Nb2W2As3P5 (Cm)

The starting structure is that of NbP2 (C2/m), with 1/2 of the Nb replaced by W and 3/8 of the P replaced by As in one ordered arrangement.

Method
We optimised the atoms and lattice with plane-wave r2SCAN in VASP, keeping the symmetry. For comparison we relaxed it with PBEsol (VASP) and the machine-learned potential PET-OMat-S.

Computing times, on virtual CPUs of a shared Intel Xeon server
Method | k-points | One run
r2SCAN (VASP) | 11×11×3 | not given
r2SCAN (GPAW) | 11×11×3 | 6.2 min on 8 CPUs
PBEsol (VASP) | 11×11×3 | not given
TPSS (VASP) | 11×11×3 | not given
PET-OMat-S | n/a | under 1 s on 1 CPU
One run is the wall time to compute the 12-atom cell from scratch, at fixed geometry with those k-points, plus any analysis of its bands, orbitals and charges, which differs between methods.

The formation energy's elemental references include orthorhombic P. The density of states is a broadened average over interpolated bands, and can be 20% or more from the value at the Fermi level itself. A review of the runs doubts the density of states, as the average over energy may be far from the value at the Fermi level itself, and can even change the other way.

Structure
The crystal is monoclinic, Cm (No. 8), with a = 8.873 Å, b = 3.279 Å, c = 13.461 Å, β = 96.2°. Its sites are P 2a (0.857, 0, 0.4486), 2a (0.649, 0, 0.0484), 2a (0.112, 0, 0.2679), 2a (0.359, 0, 0.9508), 2a (0.620, 0, 0.7606); As 2a (0.364, 0, 0.2392), 2a (0.156, 0, 0.5527), 2a (0.874, 0, 0.7350); Nb 2a (0.943, 0, 0.0984), 2a (0.064, 0, 0.9004); W 2a (0.553, 0, 0.3978), 2a (0.450, 0, 0.6002).

Stability
At 0 K, PET-OMat-S finds no imaginary vibration in a supercell of 48 atoms.

Properties
Property | Method and value
Formation energy (eV/atom) | r2SCAN gives −0.461, PBEsol gives −0.506, PET-OMat-S gives −0.398
Volume per atom (Å³) | r2SCAN gives 16.22, PBEsol gives 15.85, PET-OMat-S gives 16.51
Bulk modulus (GPa) | PET-OMat-S gives 139
Density of states within 0.4 eV of E_F (states/eV per atom) | r2SCAN gives 0.28, PBEsol gives 0.29

It has no band gap in r2SCAN, and the states at the Fermi level are mainly W d and Nb d.